Relaxed structures: Pd3Au8

One point defect at a time was put into Pd3Au8: Pd vacancy (next to 11 Au and 1 Pd); Au vacancy (site 1 of 4); Au interstitial. The perfect cell has 33 atoms. Its lattice was held, and the atoms relaxed.

A neutral Pd vacancy (next to 11 Au and 1 Pd) in Pd3Au8 (C2/m), 33-atom cell, relaxed in r2SCAN:
32
Lattice="4.5123 -6.1276 0.005 4.5123 6.1276 0.005 -2.7863 0 9.9878" pbc="T T T"
Au 1.796 -2.043 0.906
Au 6.312 0 0.905
Au 1.796 2.043 0.906
Au 3.583 -4.084 1.834
Au 3.579 0 1.839
Au 3.583 4.084 1.834
Au 5.372 -2.044 2.742
Au 0.854 0 2.745
Au 5.372 2.044 2.742
Pd 2.653 -2.047 3.658
Pd 7.162 0 3.664
Pd 2.653 2.047 3.658
Au 4.433 -4.126 4.585
Au 4.463 0 4.569
Au 4.433 4.126 4.585
Au 1.787 -4.093 5.457
Au 1.752 0 5.459
Au 1.787 4.093 5.457
Pd 3.579 -2.053 6.355
Pd 3.579 2.053 6.355
Au 0.849 -2.026 7.25
Au 5.424 0 7.25
Au 0.849 2.026 7.25
Au 2.675 -4.103 8.151
Au 2.654 0 8.153
Au 2.675 4.103 8.151
Au -0.073 0 9.043
Au 4.459 -2.041 9.072
Au 4.459 2.041 9.072
Pd 1.725 -2.032 9.987
Pd -2.771 0 9.971
Pd 1.725 2.032 9.987

A neutral Pd vacancy (next to 11 Au and 1 Pd) in Pd3Au8 (C2/m), 33-atom cell, relaxed in PBEsol:
32
Lattice="4.4685 -6.0639 0.0016 4.4685 6.0639 0.0016 -2.7665 0 9.9005" pbc="T T T"
Au 1.778 -2.022 0.896
Au 6.25 0 0.895
Au 1.778 2.022 0.896
Au 3.55 -4.04 1.814
Au 3.545 0 1.816
Au 3.55 4.04 1.814
Au 5.322 -2.022 2.714
Au 0.847 0 2.718
Au 5.322 2.022 2.714
Pd 2.629 -2.025 3.625
Pd 7.096 0 3.627
Pd 2.629 2.025 3.625
Au 4.392 -4.078 4.538
Au 4.416 0 4.522
Au 4.392 4.078 4.538
Au 1.765 -4.053 5.408
Au 1.728 0 5.41
Au 1.765 4.053 5.408
Pd 3.535 -2.03 6.293
Pd 3.535 2.03 6.293
Au 0.832 -2.005 7.186
Au 5.359 0 7.183
Au 0.832 2.005 7.186
Au 2.639 -4.058 8.077
Au 2.623 0 8.08
Au 2.639 4.058 8.077
Au 4.407 -2.02 8.989
Au -0.08 0 8.964
Au 4.407 2.02 8.989
Pd 1.702 -2.011 9.896
Pd -2.752 0 9.885
Pd 1.702 2.011 9.896

A neutral Au vacancy (site 1 of 4) in Pd3Au8 (C2/m), 33-atom cell, relaxed in r2SCAN:
32
Lattice="4.5123 -6.1276 0.005 4.5123 6.1276 0.005 -2.7863 0 9.9878" pbc="T T T"
Pd 4.494 -2.049 0.024
Pd 9.017 0 0.018
Pd 4.494 2.049 0.024
Au 6.294 0 0.929
Au 1.765 -1.999 0.961
Au 1.765 1.999 0.961
Au 3.611 -4.139 1.845
Au 3.611 4.139 1.845
Au 3.51 0 1.869
Au 5.378 -2.053 2.73
Au 5.378 2.053 2.73
Pd 2.675 -2.06 3.638
Pd 7.19 0 3.643
Pd 2.675 2.06 3.638
Au 4.489 -4.134 4.511
Au 4.453 0 4.54
Au 4.489 4.134 4.511
Au 1.794 -4.084 5.435
Au 1.771 0 5.356
Au 1.794 4.084 5.435
Pd 3.577 -2.039 6.346
Pd -0.92 0 6.335
Pd 3.577 2.039 6.346
Au 0.865 -2.037 7.247
Au 0.865 2.037 7.247
Au 5.379 0 7.257
Au 2.658 -4.081 8.181
Au 2.648 0 8.167
Au 2.658 4.081 8.181
Au 4.439 -2.043 9.099
Au -0.075 0 9.103
Au 4.439 2.043 9.099

A neutral Au vacancy (site 1 of 4) in Pd3Au8 (C2/m), 33-atom cell, relaxed in PBEsol:
32
Lattice="4.4685 -6.0639 0.0016 4.4685 6.0639 0.0016 -2.7665 0 9.9005" pbc="T T T"
Pd 4.451 -2.026 0.018
Pd 8.933 0 0.016
Pd 4.451 2.026 0.018
Au 1.752 -1.984 0.947
Au 6.233 0 0.915
Au 1.752 1.984 0.947
Au 3.575 -4.092 1.825
Au 3.481 0 1.847
Au 3.575 4.092 1.825
Au 5.327 -2.03 2.702
Au 5.327 2.03 2.702
Pd 2.647 -2.035 3.605
Pd 7.124 0 3.606
Pd 2.647 2.035 3.605
Au 4.442 -4.086 4.469
Au 4.411 0 4.496
Au 4.442 4.086 4.469
Au 1.748 0 5.316
Au 1.77 -4.041 5.387
Au 1.77 4.041 5.387
Pd 3.535 -2.017 6.284
Pd -0.92 0 6.278
Pd 3.535 2.017 6.284
Au 0.847 -2.017 7.184
Au 5.319 0 7.192
Au 0.847 2.017 7.184
Au 2.624 -4.039 8.106
Au 2.614 0 8.09
Au 2.624 4.039 8.106
Au 4.389 -2.021 9.015
Au -0.083 0 9.02
Au 4.389 2.021 9.015

A neutral Au interstitial in Pd3Au8 (C2/m), 33-atom cell, relaxed in r2SCAN:
34
Lattice="4.5123 -6.1276 0.005 4.5123 6.1276 0.005 -2.7863 0 9.9878" pbc="T T T"
Pd 4.689 1.965 0.192
Au 1.095 -1.44 0.537
Au 1.984 1.813 0.849
Au 6.418 -0.104 1.119
Au 2.859 -2.986 1.507
Au 3.752 -0.211 1.782
Au 3.568 3.876 2.075
Au 4.249 -5 2.201
Au 5.414 -2.345 2.719
Au 5.441 1.877 2.911
Au 1.387 -0.64 3.071
Pd 2.704 1.76 3.645
Pd 7.211 -0.244 3.84
Pd 3.007 -2.398 4.069
Au 4.531 -0.195 4.524
Au 4.532 3.858 4.711
Au 0.156 1.74 4.785
Au 1.826 3.846 5.374
Au 1.918 -4.28 5.542
Au 2.002 -0.187 5.673
Pd 3.671 1.891 6.33
Pd -0.759 -0.156 6.414
Pd 3.816 -2.193 6.596
Au 5.453 -0.087 7.119
Au 1.089 -2.163 7.282
Au 1.084 1.895 7.43
Au 2.67 4.101 7.942
Au 2.887 -4.209 8.16
Au 2.938 -0.062 8.346
Au 4.322 2.305 8.96
Au 0.2 -0.159 9.067
Au 4.703 -2.125 9.253
Pd 5.85 0.395 9.669
Pd 2.05 -2.18 9.915

A neutral Au interstitial in Pd3Au8 (C2/m), 33-atom cell, relaxed in PBEsol:
34
Lattice="4.4685 -6.0639 0.0016 4.4685 6.0639 0.0016 -2.7665 0 9.9005" pbc="T T T"
Pd 4.647 1.951 0.186
Au 1.093 -1.43 0.535
Au 1.97 1.792 0.84
Au 6.36 -0.092 1.101
Au 2.834 -2.966 1.489
Au 3.716 -0.215 1.76
Au 3.532 3.847 2.051
Au 4.217 -4.951 2.183
Au 5.361 -2.321 2.688
Au 5.384 1.862 2.882
Au 1.378 -0.639 3.044
Pd 2.675 1.744 3.609
Pd 7.138 -0.235 3.801
Pd 2.98 -2.382 4.028
Au 4.482 -0.192 4.48
Au 0.155 1.716 4.745
Au 4.481 3.82 4.664
Au 1.799 3.812 5.327
Au 1.888 -4.234 5.494
Au 1.976 -0.189 5.621
Pd 3.623 1.873 6.267
Pd -0.767 -0.155 6.355
Pd 3.769 -2.171 6.529
Au 5.387 -0.083 7.059
Au 1.066 -2.14 7.216
Au 1.065 1.876 7.364
Au 2.637 4.058 7.874
Au 2.851 -4.162 8.083
Au 2.897 -0.062 8.268
Au 4.278 2.272 8.873
Au 0.187 -0.157 8.982
Au 4.652 -2.098 9.166
Pd 5.802 0.391 9.584
Pd 2.023 -2.16 9.826
